Relaxed structures: InGa2As3

In InGa2As3, one As atom in 18 (next to 4 Ga) was replaced by S or Sb. All runs used one cell of 36 atoms, in which the atoms and the lattice relaxed.

InGa2As3 (P31m), relaxed in r2SCAN:
{"group": "P31m", "cell": {"a": 7.1, "c": 6.753}, "sites": [["As", "1a", 0, 0, 0.6336], ["As", "2b", "1/3", "2/3", 0.6081], ["As", "3c", 0, 0.3158, 0.136], ["Ga", "1a", 0, 0, 0.0014], ["Ga", "3c", 0, 0.3281, 0.5], ["In", "2b", "1/3", "2/3", 0.9985]]}

InGa2As3 (P31m), relaxed in PBEsol:
{"group": "P31m", "cell": {"a": 7.091, "c": 6.745}, "sites": [["As", "1a", 0, 0, 0.6331], ["As", "2b", "1/3", "2/3", 0.608], ["As", "3c", 0, 0.316, 0.1362], ["Ga", "1a", 0, 0, 0], ["Ga", "3c", 0, 0.3282, 0.5008], ["In", "2b", "1/3", "2/3", 0.9979]]}

InGa2As3 (P31m), relaxed in r2SCAN+D4:
{"group": "P31m", "cell": {"a": 7.072, "c": 6.728}, "sites": [["As", "1a", 0, 0, 0.6336], ["As", "2b", "1/3", "2/3", 0.6079], ["As", "3c", 0, 0.3158, 0.1361], ["Ga", "1a", 0, 0, 0.0011], ["Ga", "3c", 0, 0.328, 0.5001], ["In", "2b", "1/3", "2/3", 0.9983]]}

InGa2As3 (P31m), relaxed in HSE06:
{"group": "P31m", "cell": {"a": 7.114, "c": 6.767}, "sites": [["As", "1a", 0, 0, 0.3671], ["As", "2b", "1/3", "2/3", 0.3911], ["As", "3c", 0, 0.6834, 0.8645], ["Ga", "1a", 0, 0, 0.999], ["Ga", "3c", 0, 0.6717, 0.4998], ["In", "2b", "1/3", "2/3", 0.0013]]}

InGa2As3 (P31m), relaxed in r2SCANh+SOC:
{"group": "P31m", "cell": {"a": 7.081, "c": 6.743}, "sites": [["As", "1a", 0, 0, 0.6333], ["As", "2b", "1/3", "2/3", 0.6085], ["As", "3c", 0, 0.3161, 0.1359], ["Ga", "1a", 0, 0, 0.0011], ["Ga", "3c", 0, 0.3282, 0.5], ["In", "2b", "1/3", "2/3", 0.9985]]}

S substituting for As (next to 4 Ga) in InGa2As3 (P31m), 1 in 18, relaxed in r2SCAN (doubtful: the k-mesh, or the interpolation on it, may be too coarse):
{"group": "R3m", "cell": {"a": 12.37, "c": 20.17}, "sites": [["As", "3a", 0, 0, 0.2102], ["As", "3a", 0, 0, 0.5444], ["As", "9b", 0.2093, 0.1046, 0.7125], ["As", "9b", 0.2098, 0.1049, 0.3786], ["As", "9b", 0.2104, 0.1052, 0.0433], ["As", "18c", 0.001, 0.3341, 0.8694], ["Ga", "3a", 0, 0, 0.0006], ["Ga", "3a", 0, 0, 0.3336], ["Ga", "3a", 0, 0, 0.6672], ["Ga", "9b", 0.2176, 0.1088, 0.1662], ["Ga", "9b", 0.2178, 0.1089, 0.5005], ["Ga", "9b", 0.2217, 0.4434, 0.5007], ["In", "18c", 0.0004, 0.3327, 0.3336], ["S", "3a", 0, 0, 0.8767]]}

S substituting for As (next to 4 Ga) in InGa2As3 (P31m), 1 in 18, relaxed in PBEsol (doubtful: the k-mesh, or the interpolation on it, may be too coarse):
{"group": "R3m", "cell": {"a": 12.341, "c": 20.097}, "sites": [["As", "3a", 0, 0, 0.2101], ["As", "3a", 0, 0, 0.5442], ["As", "9b", 0.2093, 0.1046, 0.7125], ["As", "9b", 0.2099, 0.1049, 0.3785], ["As", "9b", 0.2104, 0.1052, 0.0431], ["As", "18c", 0.0011, 0.3343, 0.8694], ["Ga", "3a", 0, 0, 0.3334], ["Ga", "3a", 0, 0, 0.6669], ["Ga", "3a", 0, 0, 0.9998], ["Ga", "9b", 0.2175, 0.1088, 0.1662], ["Ga", "9b", 0.2179, 0.109, 0.5007], ["Ga", "9b", 0.2219, 0.4439, 0.5011], ["In", "18c", 0.0005, 0.3327, 0.3337], ["S", "3a", 0, 0, 0.8765]]}

S substituting for As (next to 4 Ga) in InGa2As3 (P31m), 1 in 18, relaxed in r2SCAN+D4 (doubtful: the k-mesh, or the interpolation on it, may be too coarse):
{"group": "R3m", "cell": {"a": 12.319, "c": 20.091}, "sites": [["As", "3a", 0, 0, 0.2102], ["As", "3a", 0, 0, 0.5445], ["As", "9b", 0.2092, 0.1046, 0.7126], ["As", "9b", 0.2097, 0.1049, 0.3787], ["As", "9b", 0.2104, 0.1052, 0.0432], ["As", "18c", 0.0011, 0.3341, 0.8694], ["Ga", "3a", 0, 0, 0.0003], ["Ga", "3a", 0, 0, 0.3335], ["Ga", "3a", 0, 0, 0.6671], ["Ga", "9b", 0.2175, 0.1088, 0.1661], ["Ga", "9b", 0.2179, 0.1089, 0.5006], ["Ga", "9b", 0.2218, 0.4436, 0.5009], ["In", "18c", 0.0005, 0.3327, 0.3336], ["S", "3a", 0, 0, 0.8767]]}

S substituting for As (next to 4 Ga) in InGa2As3 (P31m), 1 in 18, relaxed in HSE06:
{"group": "R3m", "cell": {"a": 12.38, "c": 20.198}, "sites": [["As", "3a", 0, 0, 0.2101], ["As", "3a", 0, 0, 0.544], ["As", "9b", 0.2098, 0.1049, 0.7125], ["As", "9b", 0.2104, 0.1052, 0.3785], ["As", "9b", 0.2113, 0.1056, 0.0432], ["As", "18c", 0.0011, 0.3341, 0.8695], ["Ga", "3a", 0, 0, 0.0004], ["Ga", "3a", 0, 0, 0.3335], ["Ga", "3a", 0, 0, 0.6667], ["Ga", "9b", 0.2178, 0.1089, 0.1662], ["Ga", "9b", 0.2186, 0.1093, 0.5006], ["Ga", "9b", 0.2221, 0.111, 0.8347], ["In", "18c", 0.0007, 0.3347, 0], ["S", "3a", 0, 0, 0.8776]]}

Sb substituting for As (next to 4 Ga) in InGa2As3 (P31m), 1 in 18, relaxed in r2SCAN:
{"group": "R3m", "cell": {"a": 12.349, "c": 20.359}, "sites": [["As", "3a", 0, 0, 0.2112], ["As", "3a", 0, 0, 0.5444], ["As", "9b", 0.2106, 0.1053, 0.3785], ["As", "9b", 0.2123, 0.1061, 0.7104], ["As", "9b", 0.2128, 0.1064, 0.0471], ["As", "18c", 0.002, 0.3341, 0.2026], ["Ga", "3a", 0, 0, 0.0076], ["Ga", "3a", 0, 0, 0.3337], ["Ga", "3a", 0, 0, 0.6675], ["Ga", "9b", 0.2189, 0.1095, 0.5], ["Ga", "9b", 0.2191, 0.4381, 0.4975], ["Ga", "9b", 0.2199, 0.11, 0.1675], ["In", "18c", 0.0004, 0.3328, 0.999], ["Sb", "3a", 0, 0, 0.8787]]}

Sb substituting for As (next to 4 Ga) in InGa2As3 (P31m), 1 in 18, relaxed in PBEsol:
{"group": "R3m", "cell": {"a": 12.332, "c": 20.335}, "sites": [["As", "3a", 0, 0, 0.211], ["As", "3a", 0, 0, 0.5444], ["As", "9b", 0.2106, 0.1053, 0.3786], ["As", "9b", 0.2125, 0.1062, 0.7104], ["As", "9b", 0.2131, 0.1065, 0.0472], ["As", "18c", 0.0019, 0.334, 0.2027], ["Ga", "3a", 0, 0, 0.0073], ["Ga", "3a", 0, 0, 0.3332], ["Ga", "3a", 0, 0, 0.6671], ["Ga", "9b", 0.2188, 0.1094, 0.5002], ["Ga", "9b", 0.2189, 0.4379, 0.4975], ["Ga", "9b", 0.22, 0.11, 0.1678], ["In", "18c", 0.0005, 0.3328, 0.9989], ["Sb", "3a", 0, 0, 0.8786]]}

Sb substituting for As (next to 4 Ga) in InGa2As3 (P31m), 1 in 18, relaxed in r2SCAN+D4:
{"group": "R3m", "cell": {"a": 12.299, "c": 20.283}, "sites": [["As", "3a", 0, 0, 0.2112], ["As", "3a", 0, 0, 0.5444], ["As", "9b", 0.2105, 0.1053, 0.3786], ["As", "9b", 0.2122, 0.1061, 0.7104], ["As", "9b", 0.2128, 0.1064, 0.0472], ["As", "18c", 0.002, 0.3341, 0.2026], ["Ga", "3a", 0, 0, 0.0076], ["Ga", "3a", 0, 0, 0.3336], ["Ga", "3a", 0, 0, 0.6674], ["Ga", "9b", 0.2189, 0.1094, 0.5], ["Ga", "9b", 0.2191, 0.4381, 0.4975], ["Ga", "9b", 0.22, 0.11, 0.1676], ["In", "18c", 0.0004, 0.3328, 0.999], ["Sb", "3a", 0, 0, 0.8787]]}

Sb substituting for As (next to 4 Ga) in InGa2As3 (P31m), 1 in 18, relaxed in HSE06:
{"group": "R3m", "cell": {"a": 12.373, "c": 20.396}, "sites": [["As", "3a", 0, 0, 0.211], ["As", "3a", 0, 0, 0.5442], ["As", "9b", 0.211, 0.1055, 0.3784], ["As", "9b", 0.2128, 0.1064, 0.7102], ["As", "9b", 0.2132, 0.1066, 0.0468], ["As", "18c", 0.0019, 0.334, 0.2029], ["Ga", "3a", 0, 0, 0.0074], ["Ga", "3a", 0, 0, 0.3336], ["Ga", "3a", 0, 0, 0.6674], ["Ga", "9b", 0.219, 0.438, 0.4975], ["Ga", "9b", 0.2191, 0.1095, 0.5001], ["Ga", "9b", 0.2201, 0.11, 0.1675], ["In", "18c", 0.0004, 0.3328, 0.9991], ["Sb", "3a", 0, 0, 0.8784]]}

Sb substituting for As (next to 4 Ga) in InGa2As3 (P31m), 1 in 18, relaxed in r2SCANh+SOC:
{"group": "R3m", "cell": {"a": 12.316, "c": 20.327}, "sites": [["As", "3a", 0, 0, 0.2111], ["As", "3a", 0, 0, 0.5443], ["As", "9b", 0.2108, 0.1054, 0.3785], ["As", "9b", 0.2125, 0.1062, 0.7104], ["As", "9b", 0.213, 0.1065, 0.047], ["As", "18c", 0.0019, 0.3341, 0.2028], ["Ga", "3a", 0, 0, 0.0075], ["Ga", "3a", 0, 0, 0.3336], ["Ga", "3a", 0, 0, 0.6674], ["Ga", "9b", 0.219, 0.1095, 0.5], ["Ga", "9b", 0.219, 0.438, 0.4974], ["Ga", "9b", 0.22, 0.11, 0.1675], ["In", "18c", 0.0004, 0.3328, 0.999], ["Sb", "3a", 0, 0, 0.8786]]}
